Relaxed structures: SrZrSe3

In SrZrSe3, one Se atom in 24 (next to 3 Zr) was replaced by Cl, As or Br. All runs used one cell of 40 atoms, in which the atoms and the lattice relaxed.

Cl substituting for Se (next to 3 Zr) in SrZrSe3 (Pnma), 1 in 24, relaxed in r2SCAN:
40
Lattice="0 -7.9571 0 9.047 0 0.0026 0.0042 3.9785 14.5171" pbc="T T T"
Se 7.591 -6.962 0.218
Se 7.592 -2.984 0.218
Zr 2.98 -6.962 0.805
Zr 2.984 -2.984 0.808
Se 4.68 -4.973 1.559
Se 4.68 -0.994 1.559
Sr 8.534 -4.967 2.571
Sr 8.534 -1.001 2.571
Se 1.894 -6.962 3.16
Se 1.895 -2.984 3.173
Se 6.429 -2.984 4.123
Se 6.401 0.995 4.093
Sr 3.967 -4.977 4.636
Sr 3.967 -0.99 4.636
Se 0.138 -5.008 5.732
Se 0.138 -0.96 5.732
Zr 7.419 0.995 6.406
Zr 7.503 -2.984 6.47
Se 3.134 -2.984 7.033
Se 3.071 0.995 7.037
Se 6.003 -4.989 7.536
Se 6.003 -0.979 7.536
Zr 1.605 -4.9 8.027
Zr 1.605 -1.067 8.027
Se 8.93 -2.984 8.821
Cl 8.983 0.995 8.764
Sr 5.073 -2.984 9.894
Sr 4.996 0.995 9.869
Se 2.572 -4.991 10.413
Se 2.572 -0.977 10.413
Se 7.161 -0.973 11.342
Se 7.161 2.962 11.342
Sr 0.515 -2.984 11.952
Sr 0.512 0.995 11.993
Se 4.373 -2.984 12.947
Se 4.37 0.995 12.958
Zr 6.073 -0.994 13.704
Zr 6.073 2.984 13.704
Se 1.455 -0.995 14.308
Se 1.455 2.984 14.308

Cl substituting for Se (next to 3 Zr) in SrZrSe3 (Pnma), 1 in 24, relaxed in PBEsol:
40
Lattice="0 -7.8371 0 8.8532 0 -0.0035 -0.0057 3.9185 14.3298" pbc="T T T"
Se 7.446 -6.857 0.182
Se 7.445 -2.939 0.182
Zr 2.938 -6.857 0.817
Zr 2.938 -2.939 0.819
Se 4.635 -4.897 1.568
Se 4.635 -0.981 1.568
Sr 8.334 -4.892 2.511
Sr 8.334 -0.986 2.511
Se 1.851 -6.857 3.161
Se 1.849 -2.939 3.173
Se 6.288 -2.939 4.025
Se 6.265 0.98 3.989
Sr 3.879 -4.902 4.602
Sr 3.879 -0.976 4.602
Se 0.19 -4.933 5.619
Se 0.19 -0.945 5.619
Zr 7.279 0.98 6.296
Zr 7.372 -2.939 6.36
Se 3.086 -2.939 6.968
Se 3.031 0.98 6.976
Se 5.851 -4.913 7.405
Se 5.851 -0.965 7.405
Zr 1.544 -4.831 7.944
Zr 1.544 -1.047 7.944
Se 8.682 -2.939 8.738
Cl 8.751 0.98 8.652
Sr 4.96 -2.939 9.737
Sr 4.891 0.98 9.72
Se 2.51 -4.916 10.32
Se 2.51 -0.962 10.32
Se 6.997 -0.955 11.15
Se 6.997 2.915 11.15
Sr 0.503 -2.939 11.822
Sr 0.5 0.98 11.862
Se 4.206 -2.939 12.744
Se 4.204 0.98 12.757
Zr 5.905 -0.981 13.501
Zr 5.905 2.94 13.501
Se 1.388 -0.981 14.153
Se 1.388 2.94 14.153

As substituting for Se (next to 3 Zr) in SrZrSe3 (Pnma), 1 in 24, relaxed in r2SCAN:
40
Lattice="0 -7.9791 0 8.9504 0 -0.0003 -0.0004 3.9895 14.6344" pbc="T T T"
Se 7.524 -6.982 0.206
Se 7.523 -2.992 0.213
Zr 2.942 -6.982 0.83
Zr 2.941 -2.992 0.829
Se 4.634 -4.988 1.562
Se 4.634 -0.996 1.562
Sr 8.365 -4.992 2.636
Sr 8.365 -0.993 2.636
Se 1.857 -6.982 3.174
Se 1.859 -2.992 3.169
Se 6.326 -2.992 4.144
Se 6.354 0.997 4.156
Sr 3.917 -4.988 4.716
Sr 3.917 -0.997 4.716
Se 0.164 -4.96 5.734
Se 0.164 -1.024 5.734
Zr 7.41 -2.992 6.506
Zr 7.492 0.997 6.551
Se 3.033 -2.992 7.119
Se 3.041 0.997 7.104
Se 5.9 -4.985 7.52
Se 5.9 -0.999 7.52
Zr 1.481 -5.033 8.143
Zr 1.481 -0.951 8.143
Se 8.771 -2.992 8.881
As 8.76 0.997 8.898
Sr 5.018 -2.992 9.92
Sr 5.047 0.997 9.927
Se 2.626 -4.983 10.49
Se 2.626 -1.002 10.49
Se 7.092 -1 11.456
Se 7.092 2.995 11.456
Sr 0.584 -2.992 11.985
Sr 0.603 0.997 11.969
Se 4.325 -2.992 13.075
Se 4.325 0.997 13.072
Zr 6.016 -0.996 13.801
Zr 6.016 2.991 13.801
Se 1.436 -0.998 14.419
Se 1.436 2.993 14.419

As substituting for Se (next to 3 Zr) in SrZrSe3 (Pnma), 1 in 24, relaxed in PBEsol:
40
Lattice="0 -7.8541 0 8.7698 0 0.0075 0.0123 3.927 14.4193" pbc="T T T"
Se 7.4 -6.872 0.172
Se 7.402 -2.945 0.179
Zr 2.913 -6.872 0.842
Zr 2.915 -2.945 0.841
Se 4.605 -4.911 1.574
Se 4.605 -0.979 1.574
Sr 8.201 -4.913 2.579
Sr 8.201 -0.977 2.579
Se 1.828 -6.872 3.175
Se 1.831 -2.945 3.172
Se 6.207 -2.945 4.04
Se 6.23 0.982 4.06
Sr 3.841 -4.909 4.676
Sr 3.841 -0.981 4.676
Se 0.216 -4.886 5.622
Se 0.216 -1.005 5.622
Zr 7.285 -2.945 6.399
Zr 7.36 0.982 6.448
Se 3.001 0.982 7.031
Se 2.99 -2.945 7.054
Se 5.752 -4.904 7.379
Se 5.752 -0.987 7.379
Zr 1.431 -4.953 8.048
Zr 1.431 -0.938 8.048
Se 8.538 -2.945 8.793
As 8.518 0.982 8.821
Sr 4.948 0.982 9.75
Sr 4.933 -2.945 9.753
Se 2.578 -4.904 10.384
Se 2.578 -0.987 10.384
Se 6.961 -0.979 11.239
Se 6.961 2.942 11.239
Sr 0.583 -2.945 11.838
Sr 0.607 0.982 11.83
Se 4.2 -2.945 12.85
Se 4.197 0.982 12.848
Zr 5.889 -0.979 13.577
Zr 5.889 2.942 13.577
Se 1.403 -0.982 14.243
Se 1.403 2.946 14.243

Br substituting for Se (next to 3 Zr) in SrZrSe3 (Pnma), 1 in 24, relaxed in r2SCAN:
40
Lattice="0 -7.968 0 9.0568 0 0.006 0.0097 3.984 14.5529" pbc="T T T"
Se 7.597 -6.972 0.228
Se 7.596 -2.988 0.23
Zr 2.985 -6.972 0.809
Zr 2.991 -2.988 0.813
Se 4.681 -4.978 1.565
Se 4.681 -0.998 1.565
Sr 8.55 -4.973 2.582
Sr 8.55 -1.003 2.582
Se 1.898 -6.972 3.164
Se 1.898 -2.988 3.177
Se 6.442 -2.988 4.128
Se 6.398 0.996 4.074
Sr 3.97 -4.985 4.639
Sr 3.97 -0.991 4.639
Se 0.132 -5.022 5.749
Se 0.132 -0.954 5.749
Zr 7.399 0.996 6.389
Zr 7.512 -2.988 6.475
Se 3.15 -2.988 7.018
Se 3.073 0.996 7.045
Se 5.999 -4.989 7.534
Se 5.999 -0.987 7.534
Zr 1.633 -4.89 8.038
Zr 1.633 -1.086 8.038
Se 8.951 -2.988 8.834
Br 8.92 0.996 8.881
Sr 5.101 -2.988 9.927
Sr 5.012 0.996 9.892
Se 2.6 -4.991 10.427
Se 2.6 -0.985 10.427
Se 7.175 -0.982 11.394
Se 7.175 2.974 11.394
Sr 0.534 -2.988 11.972
Sr 0.531 0.996 12.079
Se 4.385 -2.988 12.989
Se 4.383 0.996 12.996
Zr 6.084 -0.998 13.751
Zr 6.084 2.99 13.751
Se 1.464 -1 14.35
Se 1.464 2.992 14.35

Br substituting for Se (next to 3 Zr) in SrZrSe3 (Pnma), 1 in 24, relaxed in PBEsol:
40
Lattice="0 -7.8481 0 8.8617 0 -0.0008 -0.0013 3.924 14.3641" pbc="T T T"
Se 7.452 -6.867 0.19
Se 7.448 -2.943 0.194
Zr 2.944 -6.867 0.82
Zr 2.942 -2.943 0.822
Se 4.634 -4.901 1.574
Se 4.634 -0.985 1.574
Sr 8.35 -4.898 2.521
Sr 8.35 -0.988 2.521
Se 1.855 -6.867 3.164
Se 1.852 -2.943 3.177
Se 6.298 -2.943 4.029
Se 6.259 0.981 3.967
Sr 3.881 -4.91 4.603
Sr 3.881 -0.976 4.603
Se 0.183 -4.948 5.638
Se 0.183 -0.938 5.638
Zr 7.258 0.981 6.276
Zr 7.379 -2.943 6.364
Se 3.105 -2.943 6.954
Se 3.032 0.981 6.984
Se 5.846 -4.913 7.402
Se 5.846 -0.973 7.402
Zr 1.573 -4.819 7.954
Zr 1.573 -1.067 7.954
Se 8.701 -2.943 8.749
Br 8.684 0.981 8.771
Sr 4.906 0.981 9.742
Sr 4.985 -2.943 9.766
Se 2.534 -4.918 10.335
Se 2.534 -0.968 10.335
Se 7.008 -0.965 11.2
Se 7.008 2.927 11.2
Sr 0.518 -2.943 11.844
Sr 0.522 0.981 11.938
Se 4.216 -2.943 12.783
Se 4.215 0.981 12.794
Zr 5.914 -0.983 13.547
Zr 5.914 2.945 13.547
Se 1.395 -0.987 14.195
Se 1.395 2.949 14.195
